Trigonal Zr2Nb5 from first principles

This crystal was built from Ta2Nb5 (R-3m) by replacing Ta by Hf, then replacing Hf by Zr.

How was it computed?
The geometry is from r2SCAN (our DFT code, 500 eV cutoff) under symmetry constraints. Single-point runs followed with AM05 (VASP). Values from PBEsol (our DFT code) and the machine-learned potential SevenNet-l3i5 follow a separate relaxation.

Computing times, on virtual CPUs of a shared AMD EPYC server
Method | k-points | One run
r2SCAN (our DFT code) | 10×10×10 | 78 s on 1 CPU
PBEsol (our DFT code) | 10×10×10 | 65 s on 1 CPU
AM05 (VASP) | 10×10×10 | not given
r2SCAN+rVV10 (our DFT code) | 10×10×10 | 48 s on 1 CPU
SevenNet-l3i5 | n/a | under 1 s on 1 CPU
One run is the wall time to compute the 7-atom cell from scratch, at fixed geometry with those k-points, plus any analysis of its bands, orbitals and charges, which differs between methods.

The density of states is a broadened average over interpolated bands, and can be 20% or more from the value at the Fermi level itself.

Where are the atoms?
The crystal is trigonal (R-3m). Its primitive cell in fractional coordinates:
a, b, c = 4.745, 4.745, 7.433 Å; α, β, γ = 90°, 108.62°, 120°
Nb 0 0 0
Nb 0.5745 0.2873 0.8618
Nb 0.4255 0.7127 0.1382
Nb 0.8491 0.4246 0.2737
Nb 0.1509 0.5754 0.7263
Zr 0.2788 0.1394 0.4182
Zr 0.7212 0.8606 0.5818

What does the calculation predict?
Property | r2SCAN | PBEsol | SevenNet-l3i5 | AM05
Formation energy (eV/atom) | 0.085 | 0.069 | 0.071 | n/a
Volume per atom (Å³) | 19.25 | 18.61 | 19.73 | n/a
Bulk modulus (GPa) | n/a | 145 | 134 | n/a
Density of states at E_F (states/eV per atom) | 1.55 | 1.68 | n/a | 1.70
Shear modulus (GPa) | n/a | 22 | 27 | n/a
Debye temperature from elasticity (K) | n/a | 207 | 231 | n/a
Highest phonon at Γ (cm⁻¹) | 184 | 184 | 230 | n/a

It has no band gap in r2SCAN, and the states at the Fermi level are mainly Nb d and Zr d.

What is known of its stability?
At 0 K, r2SCAN finds a vibration that is very soft or unstable, though PBEsol finds no imaginary vibration at the zone centre. In r2SCAN it is unstable against its elements.